Relaxed structures: HgP2

The amount of Cd in HgP2 was varied, by putting it in place of one Hg atom in cells of 48, 24 and 12 atoms. In each cell the atoms and the lattice relaxed.

HgP2 (Pna21), relaxed in HISS:
{"group": "Pna2_1", "cell": {"a": 9.801, "b": 5.389, "c": 5.132}, "sites": [["Hg", "4a", 0.1565, 0.1026, 0.0027], ["P", "4a", 0.0065, 0.7278, 0.157], ["P", "4a", 0.1197, 0.4362, 0.3496]]}

Cd substituting for Hg in HgP2 (Pna21), 6.25% Cd, relaxed in HSE06:
48
Lattice="-0.0004 10.8678 0.0001 9.8632 5.4335 0.0024 -0.0027 5.4339 -10.3262" pbc="T T T"
P 3.75 11.212 -9.554
P 3.76 16.632 -9.556
P 8.676 13.243 -9.545
P 8.683 18.675 -9.549
P 4.855 9.628 -8.552
P 9.79 14.823 -8.55
P 4.866 15.063 -8.547
P 9.788 20.254 -8.542
Hg 3.384 7.561 -7.765
Hg 3.388 13.012 -7.754
Hg 8.317 16.878 -7.75
Hg 8.317 11.434 -7.746
P 1.182 8.492 -6.974
P 6.106 10.523 -6.97
P 1.18 13.928 -6.97
P 6.115 15.956 -6.962
P 5.004 6.67 -5.971
P 0.074 6.91 -5.975
P 4.999 12.105 -5.97
P 0.074 12.345 -5.972
Hg 1.549 4.859 -5.173
Hg 6.472 8.723 -5.171
Hg 1.546 10.29 -5.174
Hg 6.475 14.153 -5.168
P 3.754 5.775 -4.388
P 8.684 7.809 -4.393
P 3.75 11.211 -4.387
P 8.682 13.235 -4.393
P 9.79 9.391 -3.393
P 4.857 9.629 -3.387
P 9.789 14.817 -3.395
P 4.86 15.061 -3.387
Hg 8.312 6.005 -2.604
Hg 3.385 7.572 -2.589
Hg 8.317 11.442 -2.59
Hg 3.39 13.011 -2.583
P 1.179 3.067 -1.813
P 6.111 5.089 -1.806
P 1.177 8.491 -1.818
P 6.112 10.524 -1.808
P 0.058 1.496 -0.817
P 5.005 6.673 -0.809
P 0.07 6.914 -0.811
P 5.011 12.108 -0.804
Hg 1.543 4.865 -0.008
Hg 6.478 8.728 -0.008
Cd 1.502 10.335 -0.028
Hg 6.479 14.16 -0.003

Cd substituting for Hg in HgP2 (Pna21), 6.25% Cd, relaxed in PBEsol:
48
Lattice="-0.002 10.7846 0.0004 9.8044 5.3905 0.0021 -0.0029 5.3919 -10.2423" pbc="T T T"
P 3.712 11.129 -9.473
P 8.609 13.133 -9.465
P 3.717 16.505 -9.478
P 8.616 18.528 -9.47
P 4.819 9.533 -8.485
P 9.723 14.726 -8.483
P 4.829 14.926 -8.48
P 9.726 20.118 -8.478
Hg 3.362 7.498 -7.702
Hg 8.269 11.347 -7.684
Hg 3.367 12.907 -7.691
Hg 8.267 16.751 -7.689
P 1.188 8.433 -6.916
P 6.084 10.435 -6.912
P 1.188 13.828 -6.912
P 6.092 15.827 -6.904
P 4.979 6.637 -5.926
P 0.078 6.84 -5.927
P 4.975 12.029 -5.924
P 0.077 12.233 -5.926
Hg 1.537 4.82 -5.131
Hg 6.432 8.659 -5.131
Hg 1.534 10.21 -5.134
Hg 6.434 14.048 -5.126
P 3.716 5.736 -4.351
P 8.616 7.742 -4.355
P 8.615 13.128 -4.354
P 3.712 11.13 -4.349
P 9.725 9.336 -3.367
P 4.823 9.536 -3.362
P 9.725 14.723 -3.368
P 4.823 14.926 -3.361
Hg 8.266 5.96 -2.579
Hg 3.366 7.511 -2.569
Hg 8.27 11.357 -2.566
Hg 3.369 12.905 -2.562
P 1.187 3.048 -1.796
P 6.089 5.043 -1.789
P 1.187 8.435 -1.8
P 6.089 10.437 -1.791
P 0.065 1.465 -0.811
P 4.979 6.639 -0.804
P 0.077 6.845 -0.805
P 4.983 12.032 -0.799
Hg 1.531 4.823 -0.009
Hg 6.437 8.661 -0.009
Cd 1.494 10.25 -0.028
Hg 6.437 14.054 -0.005

Cd substituting for Hg in HgP2 (Pna21), 6.25% Cd, relaxed in r2SCAN:
48
Lattice="-0.002 10.8897 -0.0002 9.8721 5.4431 0.0015 -0.0027 5.445 -10.3061" pbc="T T T"
P 3.755 11.228 -9.54
P 8.685 13.271 -9.53
P 3.759 16.652 -9.546
P 8.693 18.719 -9.537
P 4.848 9.637 -8.534
P 9.787 14.859 -8.531
P 4.86 15.082 -8.531
P 9.788 20.304 -8.523
Hg 3.367 7.547 -7.751
Hg 8.308 11.477 -7.725
Hg 3.374 13.014 -7.738
Hg 8.306 16.936 -7.735
P 1.181 8.504 -6.966
P 6.108 10.547 -6.962
P 1.181 13.952 -6.961
P 6.117 15.991 -6.954
P 5.017 6.69 -5.959
P 0.084 6.917 -5.959
P 5.013 12.136 -5.957
P 0.083 12.362 -5.96
Hg 1.567 4.846 -5.159
Hg 6.495 8.762 -5.161
Hg 1.565 10.288 -5.163
Hg 6.498 14.203 -5.157
P 3.76 5.782 -4.384
P 8.694 7.829 -4.391
P 3.755 11.229 -4.382
P 8.693 13.266 -4.389
P 9.789 9.416 -3.384
P 4.853 9.64 -3.379
P 9.789 14.855 -3.387
P 4.854 15.082 -3.38
Hg 8.3 6.038 -2.603
Hg 3.37 7.565 -2.582
Hg 8.309 11.489 -2.578
Hg 3.378 13.014 -2.574
P 1.179 3.068 -1.814
P 6.115 5.101 -1.807
P 1.18 8.512 -1.816
P 6.116 10.549 -1.81
P 0.064 1.492 -0.816
P 5.019 6.692 -0.806
P 0.083 6.924 -0.806
P 5.023 12.138 -0.8
Hg 1.559 4.852 -0.005
Hg 6.501 8.765 -0.008
Cd 1.502 10.349 -0.028
Hg 6.499 14.208 -0.001

Cd substituting for Hg in HgP2 (Pna21), 6.25% Cd, relaxed in HISS:
48
Lattice="-0.0005 10.7856 0 9.8051 5.3924 0.0025 -0.0029 5.3928 -10.2717" pbc="T T T"
P 3.727 11.129 -9.5
P 8.624 13.141 -9.49
P 3.739 16.512 -9.5
P 8.629 18.529 -9.493
P 4.836 9.557 -8.509
P 9.741 14.71 -8.506
P 4.845 14.951 -8.502
P 9.735 20.098 -8.497
Hg 3.367 7.525 -7.727
Hg 8.271 11.334 -7.706
Hg 3.368 12.928 -7.72
Hg 8.272 16.73 -7.71
P 1.176 8.432 -6.933
P 6.07 10.441 -6.929
P 1.173 13.824 -6.93
P 6.079 15.831 -6.92
P 4.965 6.618 -5.94
P 0.067 6.86 -5.944
P 4.959 12.012 -5.939
P 0.065 12.252 -5.94
Hg 1.54 4.836 -5.153
Hg 6.431 8.64 -5.15
Hg 1.534 10.228 -5.147
Hg 6.433 14.028 -5.146
P 3.731 5.735 -4.36
P 8.631 7.748 -4.365
P 3.726 11.13 -4.357
P 8.629 13.131 -4.366
P 9.742 9.32 -3.377
P 4.837 9.558 -3.371
P 9.737 14.703 -3.377
P 4.84 14.949 -3.37
Hg 8.268 5.946 -2.593
Hg 3.369 7.532 -2.578
Hg 8.27 11.337 -2.581
Hg 3.373 12.931 -2.57
P 1.171 3.047 -1.799
P 6.077 5.049 -1.793
P 1.17 8.427 -1.806
P 6.077 10.441 -1.794
P 0.05 1.487 -0.811
P 4.968 6.622 -0.805
P 0.058 6.861 -0.808
P 4.974 12.016 -0.801
Hg 1.531 4.846 -0.015
Hg 6.437 8.647 -0.01
Cd 1.495 10.266 -0.029
Hg 6.44 14.038 -0.011

Cd substituting for Hg in HgP2 (Pna21), 12.5% Cd, relaxed in HSE06:
24
Lattice="0.0031 -5.4354 5.1687 0.0021 5.4356 5.1688 -9.8627 0.0009 -0.0049" pbc="T T T"
P -6.097 0.328 0.768
P -0.071 -1.481 1.779
P -4.988 -1.24 1.779
Hg -1.54 0.568 2.582
Hg -6.479 2.123 2.558
P -8.678 3.059 3.342
P -8.68 -2.368 3.353
P -3.746 -0.344 3.368
P -9.802 -3.941 4.345
P -4.847 -4.197 4.361
P -4.86 1.239 4.356
P -9.784 1.482 4.351
Cd -8.355 4.902 5.133
Hg -3.386 -2.142 5.166
Hg -8.314 -0.57 5.158
Hg -3.381 3.287 5.155
P -1.182 -3.065 5.946
P -6.107 0.347 5.945
P -1.171 2.375 5.939
P -0.068 -1.485 6.939
P -5.005 -1.239 6.945
Hg -1.547 0.571 7.727
Hg -6.461 2.149 7.75
P -3.747 -0.348 8.524

Cd substituting for Hg in HgP2 (Pna21), 12.5% Cd, relaxed in PBEsol:
24
Lattice="0.004 -5.3931 5.1277 -0.0002 5.3938 5.1285 -9.8002 0.0038 -0.0036" pbc="T T T"
P -6.077 0.33 0.765
P -0.073 -1.449 1.761
P -4.963 -1.249 1.762
Hg -6.439 2.106 2.54
Hg -1.527 0.566 2.563
P -8.608 -2.339 3.329
P -3.708 -0.347 3.344
P -8.608 3.049 3.321
P -4.813 -4.147 4.325
P -9.732 -3.925 4.311
P -4.824 1.249 4.32
P -9.717 1.458 4.317
Hg -3.366 -2.122 5.124
Hg -8.264 -0.564 5.116
Hg -3.363 3.267 5.114
Cd -8.303 4.863 5.094
P -1.189 -3.047 5.903
P -6.083 0.351 5.9
P -1.18 2.353 5.895
P -0.074 -1.452 6.883
P -4.98 -1.248 6.888
Hg -1.536 0.572 7.67
Hg -6.423 2.128 7.688
P -3.711 -0.35 8.46

Cd substituting for Hg in HgP2 (Pna21), 12.5% Cd, relaxed in r2SCAN:
24
Lattice="0.0038 -5.4454 5.1599 -0.0004 5.445 5.1594 -9.8701 0.0038 -0.0032" pbc="T T T"
P -6.104 0.317 0.761
P -0.076 -1.474 1.781
P -5 -1.252 1.777
Hg -1.557 0.591 2.587
Hg -6.505 2.1 2.554
P -8.684 -2.374 3.345
P -8.683 3.071 3.336
P -3.751 -0.342 3.36
P -9.802 -3.952 4.339
P -4.855 1.249 4.35
P -9.778 1.483 4.348
P -4.843 -4.199 4.358
Hg -3.367 3.315 5.146
Cd -8.363 4.907 5.126
Hg -3.371 -2.126 5.16
Hg -8.304 -0.59 5.153
P -1.18 -3.067 5.934
P -6.109 0.344 5.931
P -1.168 2.386 5.923
P -0.078 -1.479 6.93
P -5.02 -1.251 6.935
Hg -1.571 0.598 7.711
Hg -6.481 2.131 7.74
P -3.754 -0.346 8.505

Cd substituting for Hg in HgP2 (Pna21), 12.5% Cd, relaxed in HISS:
24
Lattice="0.0033 -5.3939 5.1368 0.0022 5.3936 5.1365 -9.8153 0.001 -0.0052" pbc="T T T"
P -6.067 0.327 0.767
P -0.066 -1.47 1.767
P -4.955 -1.229 1.767
Hg -6.444 2.125 2.539
Hg -1.53 0.551 2.564
P -8.639 -2.348 3.334
P -3.727 -0.341 3.35
P -8.636 3.034 3.321
P -4.83 -4.165 4.333
P -9.761 -3.91 4.32
P -4.846 1.229 4.329
P -9.745 1.47 4.324
Hg -3.372 -2.14 5.129
Hg -8.275 -0.55 5.121
Hg -3.369 3.243 5.119
Cd -8.312 4.873 5.1
P -1.179 -3.041 5.911
P -6.08 0.346 5.912
P -1.169 2.354 5.906
P -0.06 -1.474 6.894
P -4.973 -1.228 6.9
Hg -1.532 0.549 7.681
Hg -6.427 2.151 7.701
P -3.727 -0.347 8.474

Cd substituting for Hg in HgP2 (Pna21), 25% Cd, relaxed in HSE06:
12
Lattice="0.0054 0.0003 5.1722 -0.0012 5.4344 0.0003 -9.8786 0.0021 -0.0102" pbc="T T T"
P -6.106 0.329 0.771
P -1.182 2.374 0.775
P -0.07 3.95 1.777
P -5.001 4.193 1.783
Hg -1.547 0.566 2.57
Hg -6.476 2.129 2.569
P -8.689 3.062 3.337
P -3.751 5.089 3.368
P -9.812 1.496 4.341
P -4.856 1.239 4.363
Cd -8.364 4.905 5.134
Hg -3.387 3.288 5.166

Cd substituting for Hg in HgP2 (Pna21), 25% Cd, relaxed in PBEsol:
12
Lattice="0.004 0.0011 5.1292 -0.0044 5.3893 0.0011 -9.8163 0.008 -0.0075" pbc="T T T"
P -6.086 0.33 0.767
P -1.191 2.352 0.773
P -0.074 3.941 1.759
P -4.979 4.139 1.767
Hg -6.441 2.108 2.547
Hg -1.534 0.565 2.553
P -8.619 3.054 3.316
P -3.717 5.043 3.344
P -4.826 1.249 4.324
P -9.745 1.476 4.308
Hg -3.37 3.265 5.123
Cd -8.314 4.868 5.093

Cd substituting for Hg in HgP2 (Pna21), 25% Cd, relaxed in r2SCAN:
12
Lattice="0.0036 -0.0002 5.1629 -0.0046 5.4408 -0.0003 -9.8856 0.0083 -0.0068" pbc="T T T"
P -6.112 0.318 0.765
P -1.179 2.384 0.771
P -0.078 3.966 1.78
P -5.016 4.187 1.781
Hg -1.568 0.591 2.568
Hg -6.499 2.106 2.565
P -8.691 3.074 3.334
P -3.759 5.097 3.359
P -9.811 1.501 4.338
P -4.855 1.246 4.358
Cd -8.374 4.911 5.129
Hg -3.375 3.31 5.159

Cd substituting for Hg in HgP2 (Pna21), 25% Cd, relaxed in HISS:
12
Lattice="0.0055 -0.0002 5.1429 -0.0012 5.3948 -0.0002 -9.8239 0.0022 -0.0105" pbc="T T T"
P -6.072 0.331 0.772
P -1.179 2.354 0.772
P -0.066 3.919 1.766
P -4.964 4.165 1.77
Hg -1.535 0.548 2.554
Hg -6.436 2.133 2.554
P -8.644 3.039 3.319
P -3.729 5.05 3.351
P -4.837 1.23 4.338
P -9.765 1.484 4.317
Hg -3.369 3.251 5.129
Cd -8.316 4.877 5.103
